Computed properties of YMn2O4 (C2/c)

The starting structure is Materials Project mp-1045475.

How was it computed?
The geometry is from PBE (VASP, 520 eV cutoff) under symmetry constraints. Values from the machine-learned potential SevenNet-0 follow a separate relaxation.

Computing times, on virtual CPUs of a shared server
Method | k-points | One run
PBE (VASP) | 5×5×6 | 4.4 min on 12 CPUs
SevenNet-0 | n/a | under 1 s on 1 CPU
One run is the wall time to compute the 14-atom cell from scratch, at fixed geometry with those k-points, plus any analysis of its bands, orbitals and charges, which differs between methods.

The formation energy's elemental references include antiferromagnetic fcc Mn. In PBE, the conduction edge lies off the points of symmetry and was only roughly located, which at times puts the electron mass 10% or more off. Bulk YMn2O4 was computed with parallel spins. At its relaxed geometry under PBE, one antiparallel start ends about 85 meV per magnetic atom lower, so the moment, gap and stability given are not the ground state's.

Where are the atoms?
The crystal is monoclinic, C2/c (No. 15), with a = 8.909 Å, b = 8.712 Å, c = 6.366 Å, β = 131.8°. Its sites are O 8f (0.232, 0.005, 0.024), 8f (0.010, 0.225, 0.022); Mn 4e (0, 0.633, 1/4), 4a (0, 0, 0); Y 4d (1/4, 3/4, 0). Y has 6 O at 2.23 to 2.28 Å; Mn has 4 O at 1.97 to 2.10 Å.

What does the calculation predict?
Band gap (eV): PBE gives 0.69
Formation energy (eV/atom): PBE gives −2.207
Spin moment per atom (μB): PBE gives 1.29
Volume per atom (Å³): PBE gives 13.15, SevenNet-0 gives 13.45
Bulk modulus (GPa): SevenNet-0 gives 110
Harmonic-mean electron mass (m_e): PBE gives 1.167

In PBE the valence edge is mainly Mn d and O p; the conduction edge is mainly Mn d and O p.

What is known of its stability?
At 0 K, SevenNet-0 finds no imaginary vibration at the zone centre.